Relaxed structures: AgCrS2

In AgCrS2, the spins of the Cr atoms were started parallel, alternating in sign from one plane of Cr to the next, or absent. The atoms, the lattice and the sizes of the moments relaxed in each state.

AgCrS2 (R3m), spins ferromagnetic, relaxed in PBEsol (VASP):
{"group": "R3m", "cell": {"a": 3.475, "c": 19.99}, "sites": [["Ag", "3a", 0, 0, 0.1535], ["Cr", "3a", 0, 0, 0.001], ["S", "3a", 0, 0, 0.2727], ["S", "3a", 0, 0, 0.7341]]}

AgCrS2 (R3m), spins alternating (0001) planes, relaxed in PBEsol (VASP):
{"group": "R3m", "cell": {"a": 3.468, "c": 20.02}, "sites": [["Ag", "3a", 0, 0, 0.1537], ["Cr", "3a", 0, 0, 0.0009], ["S", "3a", 0, 0, 0.2727], ["S", "3a", 0, 0, 0.7341]]}

AgCrS2 (started in R3m), spins alternating (10-10) planes, relaxed in PBEsol (VASP):
{"group": "Pm", "cell": {"a": 5.818, "b": 3.462, "c": 7.066, "beta": 106.28}, "sites": [["Ag", "1a", 0.8434, 0, 0.5369], ["Ag", "1b", 0.3436, 0.5, 0.5369], ["Cr", "1a", 0.9999, 0, 0.9964], ["Cr", "1b", 0.4999, 0.5, 0.9964], ["S", "1a", 0.2696, 0, 0.7968], ["S", "1a", 0.7256, 0, 0.1856], ["S", "1b", 0.2256, 0.5, 0.1857], ["S", "1b", 0.7696, 0.5, 0.7969]]}

AgCrS2 (started in R3m), spins alternating (10-11) planes, relaxed in PBEsol (VASP):
{"group": "Cm", "cell": {"a": 13.694, "b": 3.465, "c": 5.812, "beta": 97.9}, "sites": [["Ag", "2a", 0.2684, 0, 0.4241], ["Ag", "2a", 0.2684, 0.5, 0.9244], ["Cr", "2a", 0.4982, 0, 0.4987], ["Cr", "2a", 0.4982, 0.5, 0.9986], ["S", "2a", 0.0929, 0, 0.368], ["S", "2a", 0.0929, 0.5, 0.868], ["S", "2a", 0.3984, 0.5, 0.6284], ["S", "2a", 0.3984, 0, 0.1284]]}

AgCrS2 (R3m), no spin, relaxed in PBEsol (VASP):
{"group": "R3m", "cell": {"a": 3.059, "c": 22.745}, "sites": [["Ag", "3a", 0, 0, 0.1615], ["Cr", "3a", 0, 0, 0.9989], ["S", "3a", 0, 0, 0.27], ["S", "3a", 0, 0, 0.731]]}
